MgSc2CSb (P4/mmm)

The starting structure is a calculated one from the Open Quantum Materials Database.

How was it computed?
The geometry is from r2SCAN (our DFT code, 500 eV cutoff) under symmetry constraints. Values from the hybrid HSE06 (our DFT code) follow a separate relaxation.

Computing times, on virtual CPUs of a shared AMD EPYC server
Method | k-points | One run
r2SCAN (our DFT code) | 8×8×9 | 32 s on 1 CPU
SCAN (GPAW) | 8×8×9 | not given
HSE06 (our DFT code) | 7×7×7 | 64 s on 2 CPUs
One run is the wall time to compute the 5-atom cell from scratch, at fixed geometry with those k-points, plus any analysis of its bands, orbitals and charges, which differs between methods.

The formation energy's elemental references include diamond-cubic C. The plasma energy is the unscreened one, from the bands' slopes on the Fermi surface, which was sampled on a fine grid of its own, and not on the k-mesh. It is not the plasmon's energy, which is shifted by transitions between bands. Among metals that have been measured, Drude fits to optical data mostly come within 10% of such values for simple and noble metals. They are up to about 40% lower for transition metals and their compounds, and lower still for strongly correlated ones. The mean over directions is a root mean square. The resistivity is only the part that phonons cause in a perfect, ordered crystal, by the Boltzmann equation with harmonic phonons and no thermal expansion. In tests, half of 74 compounds measured 1.1 to 2 times r2SCAN's value, or 1.2 to 2.1 times PBEsol's, in part from their defects. A quarter measured more, carbides often several times as much, and a few about a third less than was computed. The mean over directions is the inverse of the mean conductivity, and is near a polycrystal's value. HSE06 tends to make a metal's bands too wide and its moments too large, so a GGA is often nearer to measurement.

What does the calculation predict?
Property | Method and value
Formation energy (eV/atom) | r2SCAN gives −0.764, HSE06 gives −0.728
Volume per atom (Å³) | r2SCAN gives 18.02, HSE06 gives 17.93
Resistivity from phonons at 300 K (mean over directions), in μΩ cm | r2SCAN gives 36.8
Drude plasma energy (mean over directions), in eV | r2SCAN gives 3.44

It has no band gap in r2SCAN, and the states at the Fermi level are mainly Sc d. It has none in HSE06 either.

What is known of its stability?
At 0 K, r2SCAN finds no imaginary vibration in a supercell of 135 atoms.

Where are the atoms?
The crystal is tetragonal (P4/mmm). Its primitive cell in POSCAR format:
MgSc2CSb
1.0
4.5538 0 0
0 4.5538 0
0 0 4.3447
C Mg Sc Sb
1 1 2 1
Direct
0 0 0.5
0 0 0
0 0.5 0.5
0.5 0 0.5
0.5 0.5 0